Crystal record: WSiSe (P4/nmm)

WSiSe was derived from NbSiSe (P4/nmm) by replacing Nb by W.

Method
r2SCAN+rVV10: meta-GGA DFT (VASP), gave the structure
RPA@r2SCAN: random-phase approximation (VASP), at the r2SCAN+rVV10 geometry

Computing times, on virtual CPUs of a shared Intel Xeon server
Method | k-points | One run
r2SCAN+rVV10 (VASP) | 12×12×4 | not given
r2SCAN (GPAW) | 12×12×4 | 4.8 min on 2 CPUs
mBEEF (VASP) | 12×12×4 | not given
HSE06 (VASP) | 10×10×4 | not given
HSEsol (VASP) | 10×10×4 | not given
RPA@r2SCAN (VASP) | n/a | not given
One run is the wall time to compute the 6-atom cell from scratch, at fixed geometry with those k-points, plus any analysis of its bands, orbitals and charges, which differs between methods. HSE06 (VASP) takes its exact exchange from every second k-point along each axis. HSEsol (VASP) takes its exact exchange from every second k-point along each axis. The RPA's time for a cell covers about twenty starts of its program, on the primitive cell and several k-meshes, which count as one run.

The RPA's numerical error is about 5 meV per atom in a crystal with a clear gap and 15 in one without, or at times three times that, so it doesn't resolve smaller differences. The density of states is a broadened average over interpolated bands, and can be 20% or more from the value at the Fermi level itself.

Structure
The crystal is tetragonal (P4/nmm). Its primitive cell in extended XYZ format, in Å:
6
Lattice="-3.3368 0 0 0 -3.3368 0 0 0 9.4195" pbc="T T T"
Si 0 0 0
Si -1.668 -1.668 0
Se -1.668 0 6.207
Se 0 -1.668 3.213
W -1.668 0 1.886
W 0 -1.668 7.534

Properties
Property | r2SCAN+rVV10 | RPA@r2SCAN
Formation energy (eV/atom) | −0.122 | −0.088
Volume per atom (Å³) | 17.48 | n/a
Density of states at E_F (states/eV per atom) | 0.37 | n/a

It has no band gap in r2SCAN+rVV10, and the states at the Fermi level are mainly W d. It has none in HSE06 or HSEsol either.